Crystal record: Mg2PAs3 (Cmc21)

This crystal was built from Mg2PN3 (Cmc21) by replacing N by As.

We optimised the atoms and lattice with plane-wave r2SCAN in our DFT code, keeping the symmetry. For comparison we relaxed it with the hybrid HSE06 (VASP), PBEsol (our DFT code) and the hybrid r2SCANh (our DFT code).

Computing times, on virtual CPUs of a shared AMD EPYC server
Method | k-points | One run
r2SCAN (our DFT code) | 5×5×5 | 2 min on 1 CPU
PBEsol (our DFT code) | 5×5×5 | 2.6 min on 1 CPU
r2SCAN+D4 (our DFT code) | 5×5×5 | 63 s on 1 CPU
r2SCANh (our DFT code) | 3×3×3 | 2.9 min on 2 CPUs
HSE06 (VASP) | 3×3×3 | not given
One run is the wall time to compute the 12-atom cell from scratch, at fixed geometry with those k-points, plus any analysis of its bands, orbitals and charges, which differs between methods. Semilocal runs correct the energies, forces and stresses of r2SCANh (our DFT code) and HSE06 (VASP) for a coarse k-mesh, and a single run's time leaves them out.

The formation energy's elemental references include orthorhombic P. r2SCANh is a global hybrid on r2SCAN. The HSE06 k-mesh is coarse, which can put its gap about 0.05 eV off.

The crystal is orthorhombic (Cmc21). Its primitive cell in extended XYZ format, in Å:
12
Lattice="6.2177 -3.5813 0 6.2177 3.5813 0 0 0 6.563" pbc="T T T"
As 6.218 -1.083 0.778
As 6.218 1.083 4.06
As 8.106 -2.153 3.803
As 4.329 2.153 0.521
As 4.329 -2.153 3.803
As 8.106 2.153 0.521
Mg 2.048 1.085 6.379
Mg 10.387 -1.085 3.097
Mg 10.387 1.085 6.379
Mg 2.048 -1.085 3.097
P 6.218 -1.077 3.184
P 6.218 1.077 6.465

Mg has 4 As at 2.60 to 2.67 Å.

Property | r2SCAN | HSE06 | PBEsol | r2SCANh
Band gap (eV) | 0.91 | 1.30 | 0.59 | 1.38
Formation energy (eV/atom) | −0.335 | −0.316 | −0.190 | n/a
Volume per atom (Å³) | 24.36 | 24.26 | 24.19 | 24.21
Bulk modulus (GPa) | n/a | n/a | 52 | n/a
Harmonic-mean electron mass (m_e) | 0.477 | 0.443 | 0.419 | n/a
Harmonic-mean hole mass (m_e) | 0.25 | 0.25 | n/a | n/a
Shear modulus (GPa) | n/a | n/a | 17 | n/a
Debye temperature from elasticity (K) | n/a | n/a | 259 | n/a
Highest TO phonon at Γ (cm⁻¹) | 400 | n/a | 394 | n/a

In r2SCAN the gap is indirect; the valence edge is mainly As p; the conduction edge is mainly As p.

At 0 K, r2SCAN finds no imaginary vibration at the zone centre.